Relaxed structures: In5GaAs2Sb4

One point defect at a time was put into In5GaAs2Sb4: Sb vacancy (site 2 of 4); Ga-on-Sb antisite (site 4 of 4); As-on-Sb antisite (site 4 of 4). The perfect cell has 36 atoms. Its lattice was held, and the atoms relaxed.

In5GaAs2Sb4 (P1), relaxed in r2SCAN (our DFT code):
36
Lattice="-2.0543 -4.4836 8.7422 -9.7389 2.2418 0.0045 2.0543 -8.9671 -8.7422" pbc="T T T"
Sb -6.65 -6.725 -6.312
Sb -0.527 -6.725 -4.737
In -8.635 -6.725 -4.248
In -8.635 -2.241 -4.248
Sb -4.23 -8.968 -3.247
Sb -4.23 -4.484 -3.247
In -2.594 -11.209 -2.859
In -2.594 -6.726 -2.859
In -2.594 -2.242 -2.859
As -7.782 -6.725 -1.689
As -7.782 -2.241 -1.689
In -6.326 -8.967 -1.336
In -6.326 -4.483 -1.336
In -6.326 0 -1.336
Sb -1.38 -11.209 -0.343
Sb -1.38 -6.725 -0.343
Sb -1.38 -2.242 -0.343
Ga -9.665 -6.726 -0.058
Ga -9.665 -2.242 -0.058
As -5.078 -8.967 1.027
As -5.078 -4.484 1.027
As -5.078 0 1.027
In -3.629 -11.209 1.377
In -3.629 -6.726 1.377
In -3.629 -2.242 1.377
Sb -8.704 -6.725 2.43
Sb -8.704 -2.242 2.43
In -7.053 -8.967 2.786
In -7.053 -4.484 2.786
In -7.053 0 2.786
Sb -2.581 -6.725 4.005
Sb -2.581 -2.241 4.005
In -10.69 -2.241 4.494
Sb -6.284 -4.484 5.495
As -9.837 -2.241 7.053
Ga -11.72 -2.242 8.684

In5GaAs2Sb4 (P1), relaxed in PBEsol (our DFT code):
36
Lattice="-2.045 -4.4647 8.7053 -9.681 2.2323 0.0078 2.045 -8.9293 -8.7053" pbc="T T T"
Sb -6.61 -6.697 -6.28
Sb -0.522 -6.696 -4.716
In -8.582 -6.696 -4.226
In -8.582 -2.232 -4.226
Sb -4.206 -8.93 -3.233
Sb -4.206 -4.465 -3.233
In -2.579 -11.163 -2.845
In -2.579 -6.698 -2.845
In -2.579 -2.233 -2.845
As -7.733 -6.696 -1.68
As -7.733 -2.232 -1.68
In -6.288 -8.929 -1.329
In -6.288 -4.464 -1.329
In -6.288 0 -1.329
Sb -1.373 -11.162 -0.341
Sb -1.373 -6.697 -0.341
Sb -1.373 -2.232 -0.341
Ga -9.611 -6.697 -0.053
Ga -9.611 -2.233 -0.053
As -5.045 -8.93 1.023
As -5.045 -4.465 1.023
As -5.045 0 1.023
In -3.606 -11.162 1.373
In -3.606 -6.698 1.373
In -3.606 -2.233 1.373
Sb -8.655 -6.697 2.426
Sb -8.655 -2.232 2.426
In -7.012 -8.929 2.775
In -7.012 -4.465 2.775
In -7.012 0 2.775
Sb -2.567 -6.696 3.989
Sb -2.567 -2.231 3.989
In -10.627 -2.232 4.479
Sb -6.251 -4.465 5.472
As -9.778 -2.232 7.025
Ga -11.656 -2.233 8.652

In5GaAs2Sb4 (P1), relaxed in LDA (CP2K):
36
Lattice="-2.0288 -4.4296 8.6372 -9.6024 2.2148 0.0081 2.0288 -8.8591 -8.6372" pbc="T T T"
Sb -6.555 -6.644 -6.231
Sb -0.517 -6.643 -4.679
In -8.513 -6.643 -4.197
In -8.513 -2.214 -4.197
Sb -4.168 -8.86 -3.208
Sb -4.168 -4.43 -3.208
In -2.557 -11.075 -2.824
In -2.557 -6.645 -2.824
In -2.557 -2.216 -2.824
As -7.672 -6.643 -1.668
As -7.672 -2.214 -1.668
In -6.233 -8.858 -1.322
In -6.233 -4.429 -1.322
In -6.233 0.001 -1.322
Sb -1.364 -11.074 -0.339
Sb -1.364 -6.644 -0.339
Sb -1.364 -2.215 -0.339
Ga -9.537 -6.645 -0.05
Ga -9.537 -2.215 -0.05
As -5.004 -8.859 1.017
As -5.004 -4.43 1.017
As -5.004 0 1.017
In -3.574 -11.075 1.364
In -3.574 -6.645 1.364
In -3.574 -2.215 1.364
Sb -8.584 -6.644 2.407
Sb -8.584 -2.215 2.407
In -6.959 -8.859 2.758
In -6.959 -4.43 2.758
In -6.959 0 2.758
Sb -2.546 -6.643 3.958
Sb -2.546 -2.214 3.958
In -10.542 -2.214 4.44
Sb -6.197 -4.43 5.429
As -9.7 -2.214 6.969
Ga -11.566 -2.215 8.587

A neutral Sb vacancy (site 2 of 4) in In5GaAs2Sb4 (P1), 36-atom cell, relaxed in r2SCAN (our DFT code):
35
Lattice="-2.0543 -4.4836 8.7422 -9.7389 2.2418 0.0045 2.0543 -8.9671 -8.7422" pbc="T T T"
Ga -7.552 -6.714 -8.655
In -1.602 -6.774 -7.329
Sb -6.488 -6.934 -6.241
Sb -0.455 -6.743 -4.739
In -8.535 -6.732 -4.259
Sb -4.235 -9.009 -3.338
Sb -4.201 -4.497 -3.265
In -2.583 -6.763 -2.918
In -2.595 -11.216 -2.781
As -7.69 -2.245 -1.766
As -7.759 -6.737 -1.68
In -6.23 -8.93 -1.326
In -6.279 -4.52 -1.329
In -6.205 -0.007 -1.321
Ga -0.034 -4.503 -0.53
Sb -1.344 -2.213 -0.358
Sb -1.35 -11.222 -0.27
Sb -1.397 -6.753 -0.333
Ga -9.612 -6.737 0
As -5.042 -8.961 1.063
As -5.185 -4.431 1.091
As -5.125 -0.065 1.106
In -3.632 -2.285 1.318
In -3.694 -6.64 1.389
Sb -8.542 -6.511 2.426
In -7.34 -3.809 2.689
In -7.278 -0.634 2.718
In -7.081 -8.959 2.768
Sb -2.539 -6.759 3.989
Sb -2.587 -2.176 3.989
In -10.585 -6.747 4.391
In -1.328 -4.449 4.929
Sb -6.308 -4.435 5.37
In -4.683 -6.691 5.834
As -9.757 -2.234 7.206

A neutral Sb vacancy (site 2 of 4) in In5GaAs2Sb4 (P1), 36-atom cell, relaxed in PBEsol (our DFT code):
35
Lattice="-2.045 -4.4647 8.7053 -9.681 2.2323 0.0078 2.045 -8.9293 -8.7053" pbc="T T T"
Ga -7.508 -6.683 -8.609
In -1.596 -6.748 -7.293
Sb -6.435 -6.91 -6.205
Sb -0.442 -6.718 -4.721
In -8.468 -2.258 -4.322
In -8.476 -6.71 -4.238
Sb -4.214 -8.969 -3.341
Sb -4.173 -4.478 -3.249
In -2.561 -6.733 -2.907
In -2.585 -11.172 -2.771
As -7.628 -2.236 -1.755
As -7.716 -6.71 -1.669
In -6.193 -8.894 -1.327
In -6.239 -4.505 -1.318
In -6.159 -0.004 -1.319
Ga -0.016 -4.481 -0.493
Sb -1.336 -2.198 -0.357
Sb -1.349 -11.176 -0.266
Sb -1.393 -6.725 -0.327
Ga -9.564 -6.709 0.013
As -5.011 -8.925 1.054
As -5.167 -4.416 1.1
As -5.103 -0.067 1.11
In -3.613 -2.279 1.308
In -3.674 -6.614 1.389
Sb -8.48 -6.47 2.423
In -7.32 -3.771 2.671
In -7.253 -0.642 2.698
In -7.036 -8.918 2.76
Sb -2.517 -6.739 3.97
Sb -2.582 -2.161 3.967
In -1.318 -4.424 4.904
Sb -6.278 -4.419 5.327
In -4.65 -6.66 5.807
As -9.699 -2.227 7.181

A neutral Sb vacancy (site 2 of 4) in In5GaAs2Sb4 (P1), 36-atom cell, relaxed in LDA (CP2K):
35
Lattice="-2.0288 -4.4296 8.6372 -9.6024 2.2148 0.0081 2.0288 -8.8591 -8.6372" pbc="T T T"
Ga -7.454 -6.63 -8.547
In -1.584 -6.697 -7.232
Sb -6.385 -6.854 -6.164
Sb -0.439 -6.667 -4.684
In -8.408 -2.239 -4.289
In -8.409 -6.659 -4.211
Sb -4.177 -8.903 -3.323
Sb -4.134 -4.439 -3.225
In -2.542 -6.68 -2.889
In -2.556 -11.085 -2.753
As -7.655 -6.657 -1.657
As -7.568 -2.217 -1.74
In -6.14 -8.826 -1.323
In -6.185 -4.467 -1.309
In -6.107 -0.006 -1.306
Ga -0.008 -4.441 -0.457
Sb -1.328 -2.181 -0.352
Sb -1.343 -11.087 -0.265
Sb -1.387 -6.666 -0.327
Ga -9.497 -6.65 0.015
As -4.971 -8.854 1.045
As -5.133 -4.379 1.1
As -5.073 -0.071 1.113
In -3.582 -2.261 1.303
In -3.642 -6.561 1.379
Sb -8.419 -6.422 2.406
In -6.98 -8.846 2.742
In -7.272 -3.746 2.667
In -7.217 -0.643 2.679
Sb -2.491 -6.679 3.936
Sb -2.552 -2.151 3.936
In -1.26 -4.391 4.827
Sb -6.221 -4.384 5.292
In -4.603 -6.606 5.761
As -9.618 -2.211 7.119

A neutral Ga-on-Sb antisite (site 4 of 4) in In5GaAs2Sb4 (P1), 36-atom cell, relaxed in r2SCAN (our DFT code):
36
Lattice="-2.0543 -4.4836 8.7422 -9.7389 2.2418 0.0045 2.0543 -8.9671 -8.7422" pbc="T T T"
Sb -6.675 -6.727 -6.349
Sb -0.547 -6.73 -4.846
In -8.63 -6.694 -4.253
In -8.649 -2.268 -4.268
Sb -4.227 -4.478 -3.256
Sb -4.222 -8.953 -3.219
In -2.568 -6.708 -2.889
In -2.573 -2.26 -2.823
In -2.621 -11.205 -2.7
As -7.787 -6.697 -1.694
As -7.798 -2.255 -1.696
In -6.347 -8.942 -1.33
In -6.315 -4.478 -1.328
In -6.326 -0.032 -1.315
Sb -1.369 -6.742 -0.354
Ga -1.256 -11.211 -0.273
Sb -1.358 -2.225 -0.299
Ga 0.004 -13.339 -0.148
Ga -0.011 -9.07 -0.146
Ga -9.677 -2.251 -0.052
As -5.097 -8.976 1.028
As -5.074 -4.481 1.05
As -5.07 0.006 1.046
In -3.53 -11.194 1.137
In -3.636 -6.744 1.365
In -3.628 -2.234 1.428
Sb -8.733 -6.727 2.392
Sb -8.705 -2.242 2.447
In -7.084 -8.967 2.782
In -7.058 -4.489 2.798
In -7.051 0.003 2.788
Sb -2.577 -6.725 4.007
Sb -2.594 -2.235 4.117
In -10.683 -2.245 4.526
Sb -6.269 -4.5 5.529
As -9.811 -2.26 7.069

A neutral Ga-on-Sb antisite (site 4 of 4) in In5GaAs2Sb4 (P1), 36-atom cell, relaxed in PBEsol (our DFT code):
36
Lattice="-2.045 -4.4647 8.7053 -9.681 2.2323 0.0078 2.045 -8.9293 -8.7053" pbc="T T T"
Sb -6.643 -6.699 -6.325
Sb -0.552 -6.702 -4.83
In -8.571 -6.662 -4.23
In -8.59 -2.263 -4.242
Sb -4.199 -8.916 -3.199
Sb -4.205 -4.459 -3.242
In -2.55 -6.679 -2.87
In -2.551 -2.251 -2.813
In -2.591 -11.159 -2.687
As -7.74 -6.667 -1.685
As -7.747 -2.246 -1.687
In -6.315 -8.904 -1.319
In -6.28 -4.459 -1.32
In -6.287 -0.033 -1.306
Ga -1.26 -11.164 -0.27
Sb -1.362 -6.713 -0.343
Sb -1.35 -2.215 -0.295
Ga -0.002 -13.285 -0.157
Ga -0.018 -9.03 -0.152
Ga -9.62 -2.241 -0.049
As -5.066 -8.941 1.025
As -5.04 -4.463 1.044
As -5.035 0.009 1.044
In -3.51 -11.146 1.136
In -3.619 -6.718 1.361
In -3.608 -2.225 1.42
Sb -8.692 -6.699 2.379
Sb -8.658 -2.232 2.444
In -7.04 -8.929 2.773
In -7.009 -4.471 2.79
In -7 0.003 2.784
Sb -2.56 -6.697 3.985
Sb -2.581 -2.224 4.091
In -10.613 -2.233 4.517
Sb -6.234 -4.481 5.507
As -9.75 -2.251 7.045

A neutral Ga-on-Sb antisite (site 4 of 4) in In5GaAs2Sb4 (P1), 36-atom cell, relaxed in LDA (CP2K):
36
Lattice="-2.0288 -4.4296 8.6372 -9.6024 2.2148 0.0081 2.0288 -8.8591 -8.6372" pbc="T T T"
Sb -6.586 -6.646 -6.272
Sb -0.546 -6.65 -4.79
In -8.504 -6.612 -4.2
In -8.522 -2.244 -4.213
Sb -4.16 -8.851 -3.174
Sb -4.167 -4.424 -3.214
In -2.53 -6.629 -2.849
In -2.53 -2.232 -2.793
In -2.564 -11.073 -2.66
As -7.682 -6.617 -1.671
As -7.686 -2.227 -1.675
In -6.259 -8.835 -1.313
In -6.228 -4.425 -1.314
In -6.233 -0.03 -1.301
Ga -1.254 -11.076 -0.273
Sb -1.352 -6.662 -0.343
Sb -1.341 -2.194 -0.294
Ga -0.007 -13.175 -0.148
Ga -0.024 -8.963 -0.143
Ga -9.548 -2.222 -0.047
As -5.023 -8.873 1.018
As -5.001 -4.428 1.036
As -4.993 0.012 1.036
In -3.475 -11.058 1.131
In -3.586 -6.665 1.351
In -3.577 -2.207 1.409
Sb -8.619 -6.647 2.363
Sb -8.587 -2.214 2.424
In -6.983 -8.859 2.757
In -6.956 -4.435 2.771
In -6.946 0.002 2.766
Sb -2.539 -6.644 3.953
Sb -2.561 -2.207 4.057
In -10.529 -2.215 4.476
Sb -6.18 -4.443 5.463
As -9.675 -2.231 6.99

A neutral As-on-Sb antisite (site 4 of 4) in In5GaAs2Sb4 (P1), 36-atom cell, relaxed in r2SCAN (our DFT code):
36
Lattice="-2.0543 -4.4836 8.7422 -9.7389 2.2418 0.0045 2.0543 -8.9671 -8.7422" pbc="T T T"
Sb -6.661 -6.71 -6.328
Sb -0.513 -6.726 -4.765
In -8.629 -2.242 -4.252
In -8.63 -6.73 -4.249
Sb -4.205 -8.99 -3.241
Sb -4.244 -4.491 -3.24
In -2.59 -6.726 -2.88
In -2.612 -2.24 -2.845
In -2.532 -11.211 -2.736
As -7.817 -6.754 -1.679
As -7.786 -2.238 -1.688
In -6.318 -8.968 -1.346
In -6.354 -4.5 -1.326
In -6.344 0.018 -1.33
Sb -1.374 -6.757 -0.358
As -1.374 -11.209 -0.341
Sb -1.391 -2.21 -0.328
Ga 0.001 -13.341 -0.073
Ga 0.005 -9.081 -0.071
Ga -9.671 -2.239 -0.058
As -5.043 -8.988 1.008
As -5.086 -4.49 1.03
As -5.049 0.027 1.012
In -3.516 -11.206 1.301
In -3.622 -6.729 1.366
In -3.646 -2.241 1.389
Sb -8.707 -6.752 2.415
Sb -8.697 -2.231 2.428
In -7.024 -8.981 2.779
In -7.062 -4.487 2.791
In -7.033 0.017 2.776
Sb -2.589 -6.725 4.009
Sb -2.597 -2.239 4.033
In -10.691 -2.235 4.49
Sb -6.279 -4.455 5.515
As -9.874 -2.217 7.062

A neutral As-on-Sb antisite (site 4 of 4) in In5GaAs2Sb4 (P1), 36-atom cell, relaxed in PBEsol (our DFT code):
36
Lattice="-2.045 -4.4647 8.7053 -9.681 2.2323 0.0078 2.045 -8.9293 -8.7053" pbc="T T T"
Sb -6.621 -6.681 -6.297
Sb -0.509 -6.698 -4.744
In -8.576 -6.701 -4.227
In -8.576 -2.233 -4.23
Sb -4.181 -8.954 -3.228
Sb -4.22 -4.472 -3.225
In -2.576 -6.698 -2.865
In -2.598 -2.231 -2.83
In -2.519 -11.164 -2.724
As -7.769 -6.725 -1.669
As -7.738 -2.228 -1.679
In -6.28 -8.93 -1.339
In -6.317 -4.481 -1.318
In -6.306 0.018 -1.323
Sb -1.363 -6.729 -0.356
As -1.368 -11.162 -0.339
Sb -1.38 -2.2 -0.326
Ga -0.002 -13.283 -0.071
Ga 0.001 -9.043 -0.069
Ga -9.616 -2.229 -0.053
As -5.01 -8.95 1.005
As -5.052 -4.472 1.026
As -5.016 0.028 1.008
In -3.494 -11.159 1.298
In -3.597 -6.701 1.361
In -3.623 -2.232 1.383
Sb -8.657 -6.724 2.41
Sb -8.646 -2.221 2.422
In -6.982 -8.943 2.77
In -7.02 -4.469 2.781
In -6.992 0.018 2.765
Sb -2.575 -6.697 3.993
Sb -2.583 -2.23 4.014
In -10.628 -2.226 4.475
Sb -6.245 -4.436 5.492
As -9.816 -2.208 7.034

A neutral As-on-Sb antisite (site 4 of 4) in In5GaAs2Sb4 (P1), 36-atom cell, relaxed in LDA (CP2K):
36
Lattice="-2.0288 -4.4296 8.6372 -9.6024 2.2148 0.0081 2.0288 -8.8591 -8.6372" pbc="T T T"
Sb -6.566 -6.629 -6.247
Sb -0.505 -6.645 -4.706
In -8.507 -6.648 -4.198
In -8.508 -2.215 -4.2
Sb -4.144 -8.882 -3.202
Sb -4.181 -4.437 -3.2
In -2.553 -6.646 -2.843
In -2.574 -2.213 -2.81
In -2.499 -11.076 -2.707
As -7.706 -6.671 -1.657
As -7.676 -2.21 -1.667
In -6.226 -8.859 -1.331
In -6.261 -4.445 -1.312
In -6.251 0.017 -1.316
Sb -1.356 -6.675 -0.354
As -1.357 -11.074 -0.336
Sb -1.372 -2.184 -0.325
Ga -0.003 -13.185 -0.068
Ga 0 -8.967 -0.065
Ga -9.543 -2.212 -0.05
As -4.971 -8.879 1
As -5.011 -4.437 1.019
As -4.977 0.027 1.002
In -3.466 -11.071 1.291
In -3.566 -6.648 1.353
In -3.591 -2.214 1.376
Sb -8.586 -6.67 2.392
Sb -8.576 -2.204 2.403
In -6.94 0.016 2.747
In -6.931 -8.873 2.753
In -6.967 -4.434 2.762
Sb -2.553 -6.644 3.962
Sb -2.56 -2.212 3.984
In -10.542 -2.208 4.436
Sb -6.191 -4.402 5.448
As -9.736 -2.191 6.977
